Relaxed structures: RuPtNi2Al4

In RuPtNi2Al4, one Ni atom in 8 (site 1 of 2) was replaced by Cu or Au. All runs used one cell of 32 atoms, in which the atoms and the lattice relaxed.

RuPtNi2Al4 (P4/mmm), relaxed in SOGGA (VASP):
{"group": "P4/mmm", "cell": {"a": 4.15, "c": 5.849}, "sites": [["Al", "4i", 0, 0.5, 0.2363], ["Ni", "1a", 0, 0, 0], ["Ni", "1c", 0.5, 0.5, 0], ["Pt", "1b", 0, 0, 0.5], ["Ru", "1d", 0.5, 0.5, 0.5]]}

RuPtNi2Al4 (P4/mmm), relaxed in HISS (our DFT code):
{"group": "P4/mmm", "cell": {"a": 4.141, "c": 5.836}, "sites": [["Al", "4i", 0, 0.5, 0.2363], ["Ni", "1a", 0, 0, 0], ["Ni", "1c", 0.5, 0.5, 0], ["Pt", "1b", 0, 0, 0.5], ["Ru", "1d", 0.5, 0.5, 0.5]]}

RuPtNi2Al4 (P4/mmm), relaxed in HSE06 (our DFT code):
{"group": "P4/mmm", "cell": {"a": 4.178, "c": 5.797}, "sites": [["Al", "4i", 0, 0.5, 0.2364], ["Ni", "1a", 0, 0, 0], ["Ni", "1c", 0.5, 0.5, 0], ["Pt", "1b", 0, 0, 0.5], ["Ru", "1d", 0.5, 0.5, 0.5]]}

Cu substituting for Ni (site 1 of 2) in RuPtNi2Al4 (P4/mmm), 1 in 8, relaxed in r2SCAN (our DFT code):
{"group": "I4/mmm", "cell": {"a": 8.345, "c": 11.739}, "sites": [["Al", "16n", 0, 0.2494, 0.382], ["Al", "16n", 0, 0.2525, 0.1192], ["Cu", "2a", 0, 0, 0], ["Ni", "2b", 0, 0, 0.5], ["Ni", "4c", 0, 0.5, 0], ["Ni", "8h", 0.2497, 0.2497, 0], ["Pt", "4d", 0, 0.5, 0.25], ["Pt", "4e", 0, 0, 0.2501], ["Ru", "8f", 0.25, 0.25, 0.25]]}

Cu substituting for Ni (site 1 of 2) in RuPtNi2Al4 (P4/mmm), 1 in 8, relaxed in PBEsol (our DFT code):
{"group": "I4/mmm", "cell": {"a": 8.326, "c": 11.748}, "sites": [["Al", "16n", 0, 0.2494, 0.3819], ["Al", "16n", 0, 0.2526, 0.1192], ["Cu", "2a", 0, 0, 0], ["Ni", "2b", 0, 0, 0.5], ["Ni", "4c", 0, 0.5, 0], ["Ni", "8h", 0.2497, 0.2497, 0], ["Pt", "4d", 0, 0.5, 0.25], ["Pt", "4e", 0, 0, 0.25], ["Ru", "8f", 0.25, 0.25, 0.25]]}

Cu substituting for Ni (site 1 of 2) in RuPtNi2Al4 (P4/mmm), 1 in 8, relaxed in SOGGA (VASP):
{"group": "I4/mmm", "cell": {"a": 8.307, "c": 11.736}, "sites": [["Al", "16n", 0, 0.2495, 0.3818], ["Al", "16n", 0, 0.2525, 0.1193], ["Cu", "2a", 0, 0, 0], ["Ni", "2b", 0, 0, 0.5], ["Ni", "4c", 0, 0.5, 0], ["Ni", "8h", 0.2497, 0.2497, 0], ["Pt", "4d", 0, 0.5, 0.25], ["Pt", "4e", 0, 0, 0.25], ["Ru", "8f", 0.25, 0.25, 0.25]]}

Cu substituting for Ni (site 1 of 2) in RuPtNi2Al4 (P4/mmm), 1 in 8, relaxed in HISS (our DFT code):
{"group": "I4/mmm", "cell": {"a": 8.262, "c": 11.806}, "sites": [["Al", "16n", 0, 0.2496, 0.382], ["Al", "16n", 0, 0.2531, 0.1198], ["Cu", "2a", 0, 0, 0], ["Ni", "2b", 0, 0, 0.5], ["Ni", "4c", 0, 0.5, 0], ["Ni", "8h", 0.2487, 0.2487, 0], ["Pt", "4d", 0, 0.5, 0.25], ["Pt", "4e", 0, 0, 0.251], ["Ru", "8f", 0.25, 0.25, 0.25]]}

Cu substituting for Ni (site 1 of 2) in RuPtNi2Al4 (P4/mmm), 1 in 8, relaxed in HSE06 (our DFT code):
{"group": "I4/mmm", "cell": {"a": 8.323, "c": 11.762}, "sites": [["Al", "16n", 0, 0.2495, 0.382], ["Al", "16n", 0, 0.253, 0.1197], ["Cu", "2a", 0, 0, 0], ["Ni", "2b", 0, 0, 0.5], ["Ni", "4c", 0, 0.5, 0], ["Ni", "8h", 0.2489, 0.2489, 0], ["Pt", "4d", 0, 0.5, 0.25], ["Pt", "4e", 0, 0, 0.2508], ["Ru", "8f", 0.25, 0.25, 0.25]]}

Au substituting for Ni (site 1 of 2) in RuPtNi2Al4 (P4/mmm), 1 in 8, relaxed in r2SCAN (our DFT code):
{"group": "I4/mmm", "cell": {"a": 8.363, "c": 11.881}, "sites": [["Al", "16n", 0, 0.2489, 0.3824], ["Al", "16n", 0, 0.2585, 0.1219], ["Au", "2a", 0, 0, 0], ["Ni", "2b", 0, 0, 0.5], ["Ni", "4c", 0, 0.5, 0], ["Ni", "8h", 0.2481, 0.2481, 0.5], ["Pt", "4d", 0, 0.5, 0.25], ["Pt", "4e", 0, 0, 0.2521], ["Ru", "8f", 0.25, 0.25, 0.25]]}

Au substituting for Ni (site 1 of 2) in RuPtNi2Al4 (P4/mmm), 1 in 8, relaxed in PBEsol (our DFT code):
{"group": "I4/mmm", "cell": {"a": 8.341, "c": 11.896}, "sites": [["Al", "16n", 0, 0.2488, 0.3823], ["Al", "16n", 0, 0.2585, 0.122], ["Au", "2a", 0, 0, 0], ["Ni", "2b", 0, 0, 0.5], ["Ni", "4c", 0, 0.5, 0], ["Ni", "8h", 0.2483, 0.2483, 0.5], ["Pt", "4d", 0, 0.5, 0.25], ["Pt", "4e", 0, 0, 0.2518], ["Ru", "8f", 0.25, 0.25, 0.25]]}

Au substituting for Ni (site 1 of 2) in RuPtNi2Al4 (P4/mmm), 1 in 8, relaxed in SOGGA (VASP):
{"group": "I4/mmm", "cell": {"a": 8.322, "c": 11.876}, "sites": [["Al", "16n", 0, 0.2489, 0.3822], ["Al", "16n", 0, 0.2582, 0.122], ["Au", "2a", 0, 0, 0], ["Ni", "2b", 0, 0, 0.5], ["Ni", "4c", 0, 0.5, 0], ["Ni", "8h", 0.2486, 0.2486, 0.5], ["Pt", "4d", 0, 0.5, 0.25], ["Pt", "4e", 0, 0, 0.2516], ["Ru", "8f", 0.25, 0.25, 0.25]]}

Au substituting for Ni (site 1 of 2) in RuPtNi2Al4 (P4/mmm), 1 in 8, relaxed in HISS (our DFT code):
{"group": "I4/mmm", "cell": {"a": 8.258, "c": 12.009}, "sites": [["Al", "16n", 0, 0.2485, 0.3821], ["Al", "16n", 0, 0.2587, 0.1227], ["Au", "2a", 0, 0, 0], ["Ni", "2b", 0, 0, 0.5], ["Ni", "4c", 0, 0.5, 0], ["Ni", "8h", 0.2489, 0.2489, 0.5], ["Pt", "4d", 0, 0.5, 0.25], ["Pt", "4e", 0, 0, 0.2511], ["Ru", "8f", 0.25, 0.25, 0.25]]}

Au substituting for Ni (site 1 of 2) in RuPtNi2Al4 (P4/mmm), 1 in 8, relaxed in HSE06 (our DFT code):
{"group": "I4/mmm", "cell": {"a": 8.283, "c": 12.07}, "sites": [["Al", "16n", 0, 0.2486, 0.3821], ["Al", "16n", 0, 0.2585, 0.1227], ["Au", "2a", 0, 0, 0], ["Ni", "2b", 0, 0, 0.5], ["Ni", "4c", 0, 0.5, 0], ["Ni", "8h", 0.2488, 0.2488, 0.5], ["Pt", "4d", 0, 0.5, 0.25], ["Pt", "4e", 0, 0, 0.2516], ["Ru", "8f", 0.25, 0.25, 0.25]]}
